Relaxed structures: TiVMn2S8

The V and Mn atoms of TiVMn2S8 were arranged in different patterns on the sites that they share. All patterns used one cell of 24 atoms with 6 of these sites, and the atoms and the lattice relaxed.

TiVMn2S8 (P-1), P-1 order with 67% unlike pairs, spin-polarized, relaxed in r2SCAN+rVV10:
{"group": "P-1", "cell": {"a": 6.542, "b": 6.578, "c": 6.694, "alpha": 104.74, "beta": 104.81, "gamma": 118.39}, "sites": [["Mn", "1a", 0, 0, 0], ["Mn", "1b", 0, 0, 0.5], ["S", "2i", 0.2042, 0.4475, 0.6586], ["S", "2i", 0.2043, 0.4479, 0.1674], ["S", "2i", 0.282, 0.0389, 0.83], ["S", "2i", 0.2836, 0.0465, 0.3326], ["Ti", "1e", 0.5, 0.5, 0], ["V", "1h", 0.5, 0.5, 0.5]]}

TiVMn2S8 (P-1), P-1 order with 67% unlike pairs, spin-polarized, relaxed in rVV10:
{"group": "P-1", "cell": {"a": 6.553, "b": 6.58, "c": 6.72, "alpha": 104.83, "beta": 104.81, "gamma": 118.28}, "sites": [["Mn", "1a", 0, 0, 0], ["Mn", "1b", 0, 0, 0.5], ["S", "2i", 0.2014, 0.4494, 0.1673], ["S", "2i", 0.2014, 0.4491, 0.6583], ["S", "2i", 0.2829, 0.0361, 0.8294], ["S", "2i", 0.2855, 0.0452, 0.3326], ["Ti", "1e", 0.5, 0.5, 0], ["V", "1h", 0.5, 0.5, 0.5]]}

TiVMn2S8 (P-1), spin-polarized, relaxed in r2SCAN+rVV10:
{"group": "P-1", "cell": {"a": 6.569, "b": 6.569, "c": 6.715, "alpha": 105.04, "beta": 104.42, "gamma": 118.67}, "sites": [["Mn", "1b", 0, 0, 0.5], ["Mn", "1h", 0.5, 0.5, 0.5], ["S", "2i", 0.2096, 0.4504, 0.6602], ["S", "2i", 0.2107, 0.4547, 0.1736], ["S", "2i", 0.2811, 0.037, 0.8264], ["S", "2i", 0.285, 0.0499, 0.3348], ["Ti", "1e", 0.5, 0.5, 0], ["V", "1a", 0, 0, 0]]}

TiVMn2S8 (P-1), spin-polarized, relaxed in rVV10:
{"group": "P-1", "cell": {"a": 6.568, "b": 6.57, "c": 6.736, "alpha": 104.68, "beta": 104.91, "gamma": 118.4}, "sites": [["Mn", "1b", 0, 0, 0.5], ["Mn", "1h", 0.5, 0.5, 0.5], ["S", "2i", 0.0344, 0.2835, 0.8264], ["S", "2i", 0.0484, 0.2868, 0.335], ["S", "2i", 0.4515, 0.2071, 0.6587], ["S", "2i", 0.4571, 0.208, 0.1737], ["Ti", "1e", 0.5, 0.5, 0], ["V", "1a", 0, 0, 0]]}

TiVMn2S8 (P1), spin-polarized, relaxed in rVV10:
24
Lattice="3.9496 -1.6988 5.0298 0.0015 -6.6906 -0.0431 8.8093 -1.6828 -5.5111" pbc="T T T"
S 9.279 -8.349 -3.266
S 9.265 -5.07 -3.264
Mn 7.624 -6.699 -2.934
Ti 7.589 -3.329 -2.768
S 5.938 -5.078 -2.585
S 5.924 -1.633 -2.551
S 7.992 -6.714 -0.603
V 12.709 -3.596 -0.523
S 8.054 -3.351 -0.454
S 1.647 -4.996 -0.318
Mn 6.381 -5.03 -0.261
S 1.749 -1.663 -0.28
S 11.202 -8.374 -0.21
S 11.049 -5.078 -0.242
Mn 6.364 -1.692 -0.219
S 4.741 -6.7 -0.05
S 4.766 -3.371 0.085
S 6.814 -8.46 2.046
S 6.877 -4.999 2.043
Ti 5.255 -6.626 2.334
V 4.996 -3.284 2.529
S 3.447 -5.046 2.662
S 3.399 -1.711 2.663
Mn 4.014 -5.028 4.946

TiVMn2S8 (P-1), P-1 order with 33% unlike pairs, spin-polarized, relaxed in r2SCAN+rVV10:
{"group": "P-1", "cell": {"a": 6.593, "b": 6.637, "c": 10.595, "alpha": 81.01, "beta": 82.11, "gamma": 75.42}, "sites": [["Mn", "1f", 0.5, 0, 0.5], ["Mn", "1h", 0.5, 0.5, 0.5], ["Mn", "2i", 0.2521, 0.7496, 0.7493], ["S", "2i", 0.0897, 0.1907, 0.1482], ["S", "2i", 0.1012, 0.6891, 0.1432], ["S", "2i", 0.1577, 0.5639, 0.6054], ["S", "2i", 0.1586, 0.0541, 0.6055], ["S", "2i", 0.35, 0.4464, 0.8958], ["S", "2i", 0.3512, 0.9306, 0.8964], ["S", "2i", 0.3961, 0.8103, 0.3619], ["S", "2i", 0.4065, 0.3082, 0.3607], ["Ti", "2i", 0.2562, 0.2468, 0.7532], ["V", "1a", 0, 0, 0], ["V", "1c", 0, 0.5, 0]]}

TiVMn2S8 (P-1), P-1 order with 33% unlike pairs, spin-polarized, relaxed in rVV10 (doubtful):
{"group": "P-1", "cell": {"a": 6.634, "b": 6.646, "c": 10.5, "alpha": 80.91, "beta": 81.22, "gamma": 75.48}, "sites": [["Mn", "1f", 0.5, 0, 0.5], ["Mn", "1h", 0.5, 0.5, 0.5], ["Mn", "2i", 0.2414, 0.7496, 0.76], ["S", "2i", 0.1044, 0.1875, 0.1464], ["S", "2i", 0.1047, 0.6877, 0.1444], ["S", "2i", 0.1535, 0.5682, 0.6057], ["S", "2i", 0.155, 0.0513, 0.6061], ["S", "2i", 0.3536, 0.443, 0.8984], ["S", "2i", 0.3543, 0.9305, 0.8987], ["S", "2i", 0.3922, 0.8114, 0.3614], ["S", "2i", 0.4139, 0.3075, 0.3568], ["Ti", "2i", 0.2549, 0.2486, 0.7493], ["V", "1a", 0, 0, 0], ["V", "1c", 0, 0.5, 0]]}
